Relaxed structures: CoB

Shear strain was applied to CoB between [010] and [100]. The strain is the decrease of the right angle between them, in hundredths of a radian. Only the atoms relaxed in the strained cells.

CoB (Cmcm), relaxed in optB88-vdW (VASP):
{"group": "Cmcm", "cell": {"a": 2.88, "b": 7.173, "c": 3.031}, "sites": [["B", "4c", 0, 0.4275, 0.75], ["Co", "4c", 0, 0.1393, 0.75]]}

CoB (Cmcm), relaxed in SCAN+rVV10 (VASP):
{"group": "Cmcm", "cell": {"a": 2.823, "b": 7.096, "c": 3.008}, "sites": [["B", "4c", 0, 0.4264, 0.75], ["Co", "4c", 0, 0.1389, 0.75]]}

CoB (Cmcm), +1.12% shear strain between [010] and [100], relaxed in r2SCAN (our DFT code):
{"group": "P2_1/m", "cell": {"a": 2.84, "b": 3.015, "c": 3.819, "beta": 111.18}, "sites": [["B", "2e", 0.4276, 0.75, 0.8535], ["Co", "2e", 0.1377, 0.75, 0.2774]]}

CoB (Cmcm), +1.12% shear strain between [010] and [100], relaxed in PBEsol (our DFT code):
{"group": "P2_1/m", "cell": {"a": 2.813, "b": 3.021, "c": 3.822, "beta": 110.95}, "sites": [["B", "2e", 0.4273, 0.75, 0.8528], ["Co", "2e", 0.1374, 0.75, 0.2773]]}

CoB (Cmcm), +1.12% shear strain between [010] and [100], relaxed in optB88-vdW (VASP):
{"group": "P2_1/m", "cell": {"a": 2.88, "b": 3.031, "c": 3.85, "beta": 111.32}, "sites": [["B", "2e", 0.4284, 0.75, 0.8549], ["Co", "2e", 0.1386, 0.75, 0.2787]]}

CoB (Cmcm), +1.12% shear strain between [010] and [100], relaxed in SCAN+rVV10 (VASP):
{"group": "P2_1/m", "cell": {"a": 2.823, "b": 3.008, "c": 3.804, "beta": 111.14}, "sites": [["B", "2e", 0.4271, 0.75, 0.8528], ["Co", "2e", 0.1368, 0.75, 0.2778]]}

CoB (Cmcm), +1.12% shear strain between [010] and [100], relaxed in HSE06 (our DFT code):
{"group": "P2_1/m", "cell": {"a": 2.825, "b": 3.015, "c": 3.78, "beta": 111.3}, "sites": [["B", "2e", 0.4272, 0.75, 0.8526], ["Co", "2e", 0.138, 0.75, 0.2775]]}

CoB (Cmcm), +2.25% shear strain between [010] and [100], relaxed in r2SCAN (our DFT code):
{"group": "P2_1/m", "cell": {"a": 2.84, "b": 3.015, "c": 3.804, "beta": 110.62}, "sites": [["B", "2e", 0.4285, 0.75, 0.8534], ["Co", "2e", 0.1366, 0.75, 0.2773]]}

CoB (Cmcm), +2.25% shear strain between [010] and [100], relaxed in PBEsol (our DFT code):
{"group": "P2_1/m", "cell": {"a": 2.813, "b": 3.021, "c": 3.807, "beta": 110.39}, "sites": [["B", "2e", 0.4282, 0.75, 0.8527], ["Co", "2e", 0.1362, 0.75, 0.2773]]}

CoB (Cmcm), +2.25% shear strain between [010] and [100], relaxed in optB88-vdW (VASP):
{"group": "P2_1/m", "cell": {"a": 2.88, "b": 3.031, "c": 3.835, "beta": 110.76}, "sites": [["B", "2e", 0.4293, 0.75, 0.8549], ["Co", "2e", 0.1379, 0.75, 0.2787]]}

CoB (Cmcm), +2.25% shear strain between [010] and [100], relaxed in SCAN+rVV10 (VASP):
{"group": "P2_1/m", "cell": {"a": 2.824, "b": 3.008, "c": 3.789, "beta": 110.58}, "sites": [["B", "2e", 0.4281, 0.75, 0.8528], ["Co", "2e", 0.1361, 0.75, 0.2778]]}

CoB (Cmcm), +2.25% shear strain between [010] and [100], relaxed in HSE06 (our DFT code):
{"group": "P2_1/m", "cell": {"a": 2.825, "b": 3.015, "c": 3.765, "beta": 110.74}, "sites": [["B", "2e", 0.4281, 0.75, 0.8526], ["Co", "2e", 0.1373, 0.75, 0.2775]]}

CoB (Cmcm), +3.38% shear strain between [010] and [100], relaxed in r2SCAN (our DFT code):
{"group": "P2_1/m", "cell": {"a": 2.84, "b": 3.015, "c": 3.79, "beta": 110.06}, "sites": [["B", "2e", 0.4294, 0.75, 0.8533], ["Co", "2e", 0.1356, 0.75, 0.2773]]}

CoB (Cmcm), +3.38% shear strain between [010] and [100], relaxed in PBEsol (our DFT code):
{"group": "P2_1/m", "cell": {"a": 2.814, "b": 3.021, "c": 3.792, "beta": 109.82}, "sites": [["B", "2e", 0.429, 0.75, 0.8526], ["Co", "2e", 0.1349, 0.75, 0.2773]]}

CoB (Cmcm), +3.38% shear strain between [010] and [100], relaxed in optB88-vdW (VASP):
{"group": "P2_1/m", "cell": {"a": 2.88, "b": 3.031, "c": 3.82, "beta": 110.2}, "sites": [["B", "2e", 0.4302, 0.75, 0.8548], ["Co", "2e", 0.1371, 0.75, 0.2786]]}

CoB (Cmcm), +3.38% shear strain between [010] and [100], relaxed in SCAN+rVV10 (VASP):
{"group": "P2_1/m", "cell": {"a": 2.824, "b": 3.008, "c": 3.775, "beta": 110.02}, "sites": [["B", "2e", 0.429, 0.75, 0.8527], ["Co", "2e", 0.1355, 0.75, 0.2778]]}

CoB (Cmcm), +3.38% shear strain between [010] and [100], relaxed in HSE06 (our DFT code):
{"group": "P2_1/m", "cell": {"a": 2.825, "b": 3.015, "c": 3.751, "beta": 110.17}, "sites": [["B", "2e", 0.429, 0.75, 0.8525], ["Co", "2e", 0.1366, 0.75, 0.2774]]}
